Crystal record: Y8CoAu2 (C2/m)

Y8CoAu2 was modelled from Y8CoAg2 (C2/m) by replacing Ag by Au.

r2SCAN: meta-GGA DFT (VASP), gave the structure
PBEsol: plane-wave DFT (VASP), relaxed for itself
PET-OMat-S: machine-learned potential, relaxed for itself

Computing times, on virtual CPUs of a shared Intel Xeon server
Method | k-points | One run
r2SCAN (VASP) | 7×7×5 | 13 min on 16 CPUs
PBEsol (VASP) | 7×7×5 | 2.8 min on 16 CPUs
PET-OMat-S | n/a | under 1 s on 1 CPU
One run is the wall time to compute the 11-atom cell from scratch, at fixed geometry with those k-points, plus any analysis of its bands, orbitals and charges, which differs between methods.

The properties listed below are for a state with no moment on Co. Optical values are for the mean permittivity over polarisations, from direct transitions, broadened by 0.1 eV or more, and lack excitons, local fields and phonons. They have a k-mesh of their own (10×10×8), which can leave them a few per cent off. Free electrons have Gaussian fillings of 0.2 eV here, and an assumed damping of 0.1 eV. In tests on known metals, the reflectance of orange or red light was typically 5 points off, but up to 30 in coloured ones such as copper and gold. In tests on known crystals, the index and extinction at 193 nm were typically 0.1 off, and at times 0.6. The density of states is a broadened average over interpolated bands, and can be 20% or more from the value at the Fermi level itself.

Monoclinic, C2/m (No. 12), with a = 17.437 Å, b = 5.137 Å, c = 6.758 Å, β = 106.4°
Co 2a (0, 0, 0)
Y 4i (0.0888, 0, 0.432), 4i (0.8402, 0, 0.032), 4i (0.2972, 0, 0.686), 4i (0.4693, 0, 0.205)
Au 4i (0.3131, 0, 0.277)

At 0 K, PET-OMat-S finds no imaginary vibration in a supercell of 22 atoms.

Property | Method and value
Formation energy (eV/atom) | r2SCAN gives −0.381, PBEsol gives −0.361, PET-OMat-S gives −0.368
Volume per atom (Å³) | r2SCAN gives 26.40, PBEsol gives 25.19, PET-OMat-S gives 26.47
Reflectance at 589 nm (%) | r2SCAN gives 51.3, PBEsol gives 53.7
Refractive index at 589 nm | r2SCAN gives 2.72, PBEsol gives 2.73
Extinction coefficient at 193 nm | r2SCAN gives 1.61, PBEsol gives 1.73
Bulk modulus (GPa) | PET-OMat-S gives 54
Density of states within 0.4 eV of E_F (states/eV per atom) | r2SCAN gives 0.83, PBEsol gives 0.93

It has no band gap in r2SCAN, and the states at the Fermi level are mainly Y d and Y p.